Relaxed structures: InAl2P3

In InAl2P3, one In atom in 5 was replaced by Ge or Cd. All runs used one cell of 30 atoms, in which the atoms and the lattice relaxed.

Ge substituting for In in InAl2P3 (I-4m2), 1 in 5, spin-polarized, relaxed in PBEsol (GPAW):
{"group": "I-4", "cell": {"a": 8.811, "c": 16.763}, "sites": [["Al", "4e", 0, 0, 0.3296], ["Al", "8g", 0.0963, 0.7017, 0.8299], ["Al", "8g", 0.0999, 0.7013, 0.1702], ["Ge", "2a", 0, 0, 0], ["In", "8g", 0.105, 0.7003, 0.5011], ["P", "2c", 0, 0.5, 0.25], ["P", "4f", 0, 0.5, 0.5923], ["P", "8g", 0.0954, 0.1899, 0.089], ["P", "8g", 0.0958, 0.2024, 0.4076], ["P", "8g", 0.1023, 0.2009, 0.7487]]}

Cd substituting for In in InAl2P3 (I-4m2), 1 in 5, spin-polarized, relaxed in PBEsol (GPAW):
{"group": "I-4", "cell": {"a": 8.816, "c": 16.94}, "sites": [["Al", "4e", 0, 0, 0.3297], ["Al", "8g", 0.0991, 0.7003, 0.1707], ["Al", "8g", 0.1013, 0.7005, 0.8297], ["Cd", "2a", 0, 0, 0], ["In", "8g", 0.1031, 0.6984, 0.4991], ["P", "2c", 0, 0.5, 0.25], ["P", "4f", 0, 0.5, 0.5921], ["P", "8g", 0.0988, 0.198, 0.0934], ["P", "8g", 0.0991, 0.2001, 0.7501], ["P", "8g", 0.1003, 0.2004, 0.4079]]}
